Relaxed structures: Ba3Cu2Fe2O5Se2

In Ba3Cu2Fe2O5Se2, one Cu atom in 4 was replaced by Mg, Zn or Pb. All runs used one cell of 28 atoms, in which the atoms and the lattice relaxed.

Ba3Cu2Fe2O5Se2 (Fmmm), spin-polarized, not the ground state, relaxed in r2SCAN:
{"group": "Fmmm", "cell": {"a": 5.714, "b": 5.718, "c": 28.573}, "sites": [["Ba", "4a", 0, 0, 0], ["Ba", "8i", 0, 0, 0.1375], ["Cu", "8f", 0.25, 0.25, 0.25], ["Fe", "8i", 0, 0, 0.4333], ["O", "4b", 0, 0, 0.5], ["O", "16j", 0.25, 0.25, 0.0767], ["Se", "8i", 0, 0, 0.3008]]}

Ba3Cu2Fe2O5Se2 (started in Fmmm), spin-polarized, not the ground state, relaxed in PBEsol (doubtful: it relaxed to a cell whose proportions differ from the given one's by over 8%):
{"group": "I4/mmm", "cell": {"a": 3.953, "c": 28.308}, "sites": [["Ba", "2a", 0, 0, 0], ["Ba", "4e", 0, 0, 0.1371], ["Cu", "4d", 0, 0.5, 0.25], ["Fe", "4e", 0, 0, 0.4325], ["O", "2b", 0, 0, 0.5], ["O", "8g", 0, 0.5, 0.0756], ["Se", "4e", 0, 0, 0.3015]]}

Ba3Cu2Fe2O5Se2 (Fmmm), spin-polarized, not the ground state, relaxed in r2SCAN+rVV10:
{"group": "Fmmm", "cell": {"a": 5.682, "b": 5.688, "c": 28.334}, "sites": [["Ba", "4a", 0, 0, 0], ["Ba", "8i", 0, 0, 0.1382], ["Cu", "8f", 0.25, 0.25, 0.25], ["Fe", "8i", 0, 0, 0.4327], ["O", "4b", 0, 0, 0.5], ["O", "16j", 0.25, 0.25, 0.0767], ["Se", "8i", 0, 0, 0.3012]]}

Ba3Cu2Fe2O5Se2 (Fmmm), spin-polarized, not the ground state, relaxed in HISS:
{"group": "Fmmm", "cell": {"a": 5.695, "b": 5.696, "c": 28.451}, "sites": [["Ba", "4a", 0, 0, 0], ["Ba", "8i", 0, 0, 0.1385], ["Cu", "8f", 0.25, 0.25, 0.25], ["Fe", "8i", 0, 0, 0.4336], ["O", "4b", 0, 0, 0.5], ["O", "16j", 0.25, 0.25, 0.0764], ["Se", "8i", 0, 0, 0.3024]]}

Ba3Cu2Fe2O5Se2 (started in Fmmm), spin-polarized, not the ground state, relaxed in HSE06:
{"group": "I4/mmm", "cell": {"a": 4.042, "c": 28.444}, "sites": [["Ba", "2a", 0, 0, 0], ["Ba", "4e", 0, 0, 0.1387], ["Cu", "4d", 0, 0.5, 0.25], ["Fe", "4e", 0, 0, 0.4333], ["O", "2b", 0, 0, 0.5], ["O", "8g", 0, 0.5, 0.0767], ["Se", "4e", 0, 0, 0.3024]]}

Mg substituting for Cu in Ba3Cu2Fe2O5Se2 (Fmmm), 1 in 4, spin-polarized, not the ground state, relaxed in r2SCAN:
{"group": "C222", "cell": {"a": 5.729, "b": 29.223, "c": 5.756}, "sites": [["Ba", "4k", 0.25, 0.25, 0.7498], ["Ba", "8l", 0.2495, 0.3825, 0.7495], ["Cu", "2b", 0, 0.5, 0], ["Cu", "2c", 0, 0.5, 0.5], ["Cu", "2d", 0, 0, 0.5], ["Fe", "8l", 0.2498, 0.1849, 0.2497], ["Mg", "2a", 0, 0, 0], ["O", "4g", 0, 0.174, 0], ["O", "4g", 0, 0.326, 0], ["O", "4h", 0, 0.1741, 0.5], ["O", "4h", 0, 0.3258, 0.5], ["O", "4k", 0.25, 0.25, 0.2495], ["Se", "8l", 0.2469, 0.4487, 0.2531]]}

Mg substituting for Cu in Ba3Cu2Fe2O5Se2 (Fmmm), 1 in 4, spin-polarized, not the ground state, relaxed in PBEsol (doubtful: it relaxed to a cell whose proportions differ from the given one's by over 8%):
{"group": "C222", "cell": {"a": 5.62, "b": 28.958, "c": 5.62}, "sites": [["Ba", "4k", 0.25, 0.25, 0.7504], ["Ba", "8l", 0.2492, 0.1176, 0.7509], ["Cu", "2a", 0, 0, 0], ["Cu", "2b", 0, 0.5, 0], ["Cu", "2d", 0, 0, 0.5], ["Fe", "8l", 0.2497, 0.316, 0.2505], ["Mg", "2c", 0, 0.5, 0.5], ["O", "4g", 0, 0.1753, 0], ["O", "4g", 0, 0.3249, 0], ["O", "4h", 0, 0.175, 0.5], ["O", "4h", 0, 0.3249, 0.5], ["O", "4k", 0.25, 0.25, 0.2505], ["Se", "8l", 0.2452, 0.0524, 0.2452]]}

Mg substituting for Cu in Ba3Cu2Fe2O5Se2 (Fmmm), 1 in 4, spin-polarized, not the ground state, relaxed in r2SCAN+rVV10:
{"group": "C222", "cell": {"a": 5.71, "b": 28.951, "c": 5.737}, "sites": [["Ba", "4k", 0.25, 0.25, 0.7503], ["Ba", "8l", 0.2491, 0.1169, 0.7509], ["Cu", "2a", 0, 0, 0], ["Cu", "2b", 0, 0.5, 0], ["Cu", "2d", 0, 0, 0.5], ["Fe", "8l", 0.2497, 0.3156, 0.2504], ["Mg", "2c", 0, 0.5, 0.5], ["O", "4g", 0, 0.1739, 0], ["O", "4g", 0, 0.3262, 0], ["O", "4h", 0, 0.1737, 0.5], ["O", "4h", 0, 0.3263, 0.5], ["O", "4k", 0.25, 0.25, 0.2506], ["Se", "8l", 0.2467, 0.0516, 0.2468]]}

Zn substituting for Cu in Ba3Cu2Fe2O5Se2 (Fmmm), 1 in 4, spin-polarized, not the ground state, relaxed in r2SCAN:
{"group": "C222", "cell": {"a": 5.72, "b": 29.029, "c": 5.748}, "sites": [["Ba", "4k", 0.25, 0.25, 0.7498], ["Ba", "8l", 0.2493, 0.3835, 0.7494], ["Cu", "2b", 0, 0.5, 0], ["Cu", "2c", 0, 0.5, 0.5], ["Cu", "2d", 0, 0, 0.5], ["Fe", "8l", 0.2498, 0.1844, 0.2497], ["O", "4g", 0, 0.1734, 0], ["O", "4g", 0, 0.3265, 0], ["O", "4h", 0, 0.1735, 0.5], ["O", "4h", 0, 0.3265, 0.5], ["O", "4k", 0.25, 0.25, 0.2497], ["Se", "8l", 0.2491, 0.0506, 0.2491], ["Zn", "2a", 0, 0, 0]]}

Zn substituting for Cu in Ba3Cu2Fe2O5Se2 (Fmmm), 1 in 4, spin-polarized, not the ground state, relaxed in PBEsol (doubtful: it relaxed to a cell whose proportions differ from the given one's by over 8%):
{"group": "C222", "cell": {"a": 5.604, "b": 28.812, "c": 5.604}, "sites": [["Ba", "4k", 0.25, 0.25, 0.7502], ["Ba", "8l", 0.2496, 0.1166, 0.7505], ["Cu", "2a", 0, 0, 0], ["Cu", "2b", 0, 0.5, 0], ["Cu", "2d", 0, 0, 0.5], ["Fe", "8l", 0.2499, 0.3164, 0.2502], ["O", "4g", 0, 0.1748, 0], ["O", "4g", 0, 0.3253, 0], ["O", "4h", 0, 0.1746, 0.5], ["O", "4h", 0, 0.3254, 0.5], ["O", "4k", 0.25, 0.25, 0.2502], ["Se", "8l", 0.2494, 0.0516, 0.2494], ["Zn", "2c", 0, 0.5, 0.5]]}

Zn substituting for Cu in Ba3Cu2Fe2O5Se2 (Fmmm), 1 in 4, spin-polarized, not the ground state, relaxed in r2SCAN+rVV10:
{"group": "C222", "cell": {"a": 5.699, "b": 28.771, "c": 5.727}, "sites": [["Ba", "4k", 0.25, 0.25, 0.7503], ["Ba", "8l", 0.2493, 0.1159, 0.7507], ["Cu", "2a", 0, 0, 0], ["Cu", "2b", 0, 0.5, 0], ["Cu", "2d", 0, 0, 0.5], ["Fe", "8l", 0.2498, 0.316, 0.2504], ["O", "4g", 0, 0.1733, 0], ["O", "4g", 0, 0.3267, 0], ["O", "4h", 0, 0.1732, 0.5], ["O", "4h", 0, 0.3269, 0.5], ["O", "4k", 0.25, 0.25, 0.2504], ["Se", "8l", 0.2493, 0.4491, 0.2507], ["Zn", "2c", 0, 0.5, 0.5]]}

Pb substituting for Cu in Ba3Cu2Fe2O5Se2 (Fmmm), 1 in 4, spin-polarized, not the ground state, relaxed in r2SCAN:
{"group": "C222", "cell": {"a": 5.772, "b": 29.842, "c": 5.799}, "sites": [["Ba", "4k", 0.25, 0.25, 0.7487], ["Ba", "8l", 0.2469, 0.379, 0.747], ["Cu", "2a", 0, 0, 0], ["Cu", "2b", 0, 0.5, 0], ["Cu", "2d", 0, 0, 0.5], ["Fe", "8l", 0.249, 0.1864, 0.2485], ["O", "4g", 0, 0.1757, 0], ["O", "4g", 0, 0.3243, 0], ["O", "4h", 0, 0.176, 0.5], ["O", "4h", 0, 0.3233, 0.5], ["O", "4k", 0.25, 0.25, 0.2477], ["Pb", "2c", 0, 0.5, 0.5], ["Se", "8l", 0.222, 0.0564, 0.2217]]}

Pb substituting for Cu in Ba3Cu2Fe2O5Se2 (Fmmm), 1 in 4, spin-polarized, not the ground state, relaxed in PBEsol (doubtful: it relaxed to a cell whose proportions differ from the given one's by over 8%):
{"group": "C222", "cell": {"a": 5.664, "b": 29.579, "c": 5.664}, "sites": [["Ba", "4k", 0.25, 0.25, 0.7485], ["Ba", "8l", 0.2461, 0.3789, 0.7456], ["Cu", "2a", 0, 0, 0], ["Cu", "2b", 0, 0.5, 0], ["Cu", "2d", 0, 0, 0.5], ["Fe", "8l", 0.2491, 0.1856, 0.2484], ["O", "4g", 0, 0.1765, 0], ["O", "4g", 0, 0.3234, 0], ["O", "4h", 0, 0.177, 0.5], ["O", "4h", 0, 0.322, 0.5], ["O", "4k", 0.25, 0.25, 0.2477], ["Pb", "2c", 0, 0.5, 0.5], ["Se", "8l", 0.2209, 0.0574, 0.2208]]}

Pb substituting for Cu in Ba3Cu2Fe2O5Se2 (Fmmm), 1 in 4, spin-polarized, not the ground state, relaxed in r2SCAN+rVV10:
{"group": "C222", "cell": {"a": 5.749, "b": 29.557, "c": 5.776}, "sites": [["Ba", "4k", 0.25, 0.25, 0.7486], ["Ba", "8l", 0.2462, 0.3797, 0.7462], ["Cu", "2a", 0, 0, 0], ["Cu", "2b", 0, 0.5, 0], ["Cu", "2d", 0, 0, 0.5], ["Fe", "8l", 0.2489, 0.1859, 0.2483], ["O", "4g", 0, 0.1752, 0], ["O", "4g", 0, 0.3246, 0], ["O", "4h", 0, 0.1757, 0.5], ["O", "4h", 0, 0.3234, 0.5], ["O", "4k", 0.25, 0.25, 0.247], ["Pb", "2c", 0, 0.5, 0.5], ["Se", "8l", 0.2219, 0.0568, 0.2217]]}
